Relaxed structures: Ti2HfCN2

Films of Ti2HfCN2 with (110) faces were cut to different thicknesses. Each has the bulk's composition, and bare surfaces. Indices refer to the conventional cell of the ordered crystal (I4/mmm). The in-plane lattice was held at the bulk's, and all atoms relaxed.

The (110) surface of Ti2HfCN2 (I4/mmm), 4.4 Å film, relaxed in r2SCAN:
12
Lattice="6.8615 -0.0004 0 -1.4215 4.1821 0 0 0 15.1941" pbc="T T F"
Hf 0 0 6.5
N 2.104 0.715 6.519
C -0.711 2.091 6.455
N 3.336 3.467 6.519
Ti 4.083 1.388 6.643
Ti 1.357 2.794 6.643
Ti 2.068 0.703 8.551
Ti 3.372 3.479 8.551
C 0 0 8.739
N 4.047 1.376 8.675
Hf -0.711 2.091 8.694
N 1.393 2.806 8.675

The (110) surface of Ti2HfCN2 (I4/mmm), 6.6 Å film, relaxed in r2SCAN:
18
Lattice="6.8615 -0.0004 0 -1.4215 4.1821 0 0 0 17.3881" pbc="T T F"
C -0.711 2.091 6.391
Hf 0 0 6.489
N 2.114 0.718 6.535
N 3.326 3.463 6.535
Ti 4.063 1.381 6.692
Ti 1.377 2.801 6.692
C 0 0 8.694
Ti 2.028 0.689 8.694
N 4.048 1.376 8.694
Hf -0.711 2.091 8.694
N 1.392 2.806 8.694
Ti 3.412 3.492 8.694
Ti 4.063 1.381 10.696
Ti 1.377 2.801 10.696
Hf 0 0 10.899
N 2.114 0.718 10.853
N 3.326 3.463 10.853
C -0.711 2.091 10.997

The (110) surface of Ti2HfCN2 (I4/mmm), 8.8 Å film, relaxed in r2SCAN:
24
Lattice="6.8615 -0.0004 0 -1.4215 4.1821 0 0 0 19.5822" pbc="T T F"
C -0.711 2.091 6.387
Hf 0 0 6.474
N 2.116 0.719 6.564
N 3.324 3.463 6.564
Ti 4.058 1.379 6.71
Ti 1.382 2.803 6.71
C 0 0 8.625
N 4.045 1.375 8.676
Hf -0.711 2.091 8.709
N 1.395 2.807 8.676
Ti 2.025 0.688 8.763
Ti 3.415 3.493 8.763
Ti 4.125 1.402 10.819
Ti 1.315 2.779 10.819
Hf 0 0 10.874
N 2.106 0.716 10.907
N 3.334 3.466 10.907
C -0.711 2.091 10.958
Ti 2.093 0.711 12.873
Ti 3.347 3.47 12.873
N 4.035 1.372 13.018
N 1.405 2.81 13.018
Hf -0.711 2.091 13.108
C 0 0 13.195
